Relaxed structures: TiVC2

One point defect at a time was put into TiVC2: V vacancy; C interstitial. The perfect cell has 28 atoms. Its lattice was held, and the atoms relaxed.

A neutral V vacancy in TiVC2 (R-3m), 28-atom cell, relaxed in PBE (GPAW):
{"group": "R-3", "cell": {"a": 7.938, "c": 14.743}, "sites": [["C", "6c", 0, 0, 0.2504], ["C", "18f", 0.0453, 0.8072, 0.4138], ["C", "18f", 0.0497, 0.8027, 0.9198], ["Ti", "3b", 0, 0, 0.5], ["Ti", "18f", 0.0519, 0.8162, 0.1633], ["V", "18f", 0.05, 0.8068, 0.6675]]}

A neutral C interstitial in TiVC2 (R-3m), 28-atom cell, relaxed in PBE (GPAW):
29
Lattice="1.5001 -4.3303 4.9144 3.0001 3.4642 4.9144 -4.5002 0.8661 4.9144" pbc="T T T"
C 0.048 -0.022 3.767
V 0.032 -1.705 4.975
V 1.509 0.79 4.965
V -1.296 0.878 4.975
V 2.626 3.215 5.115
C -3.034 1.699 5.997
C -1.457 -0.82 6.122
C -0.034 -3.477 6.178
C 1.543 -0.868 6.153
C 0.011 1.75 6.188
C 2.978 1.68 6.239
Ti -1.434 -2.523 7.296
Ti 1.504 -2.594 7.401
Ti -2.961 -0.007 7.417
Ti 0.033 0.037 7.42
Ti 3.017 -0.011 7.437
Ti -1.488 2.631 7.414
Ti 1.497 2.597 7.498
C 0.106 -1.66 8.635
C 2.948 -1.783 8.665
C -1.485 0.903 8.662
C 1.51 0.892 8.712
C -2.882 -1.861 8.796
C -0.067 3.635 8.786
C -1.82 -2.785 9.438
V 1.46 -0.812 9.866
V -1.378 -0.714 9.865
V -0.005 1.754 9.896
C 0.02 0.048 11.085
